Relaxed structures: NiCuAl2

Films of NiCuAl2 with (110) faces were cut to different thicknesses. Each has the bulk's composition, and bare surfaces. The in-plane lattice was held at the bulk's, and all atoms relaxed.

The (110) surface of NiCuAl2 (P4/mmm), 4.1 Å film, relaxed in PBEsol (VASP):
8
Lattice="5.8531 0 0 0 4.0955 0 0 0 15.0477" pbc="T T F"
Al 1.521 0 6.453
Al 4.332 0 6.453
Cu 0 2.048 6.484
Ni 2.927 2.048 6.609
Ni 2.927 0 8.439
Cu 0 0 8.564
Al 1.521 2.048 8.594
Al 4.332 2.048 8.594

The (110) surface of NiCuAl2 (P4/mmm), 10.2 Å film, relaxed in PBEsol (VASP):
20
Lattice="5.8531 0 0 0 4.0955 0 0 0 21.1908" pbc="T T F"
Al 1.53 0 6.41
Al 4.323 0 6.41
Cu 0 2.048 6.499
Ni 2.927 2.048 6.604
Al 1.521 2.048 8.527
Al 4.332 2.048 8.527
Cu 0 0 8.557
Ni 2.927 0 8.552
Al 1.534 0 10.595
Al 4.319 0 10.595
Cu 0 2.048 10.595
Ni 2.927 2.048 10.595
Cu 0 0 12.633
Ni 2.927 0 12.639
Al 1.521 2.048 12.664
Al 4.332 2.048 12.664
Ni 2.927 2.048 14.587
Cu 0 2.048 14.692
Al 1.53 0 14.781
Al 4.323 0 14.781
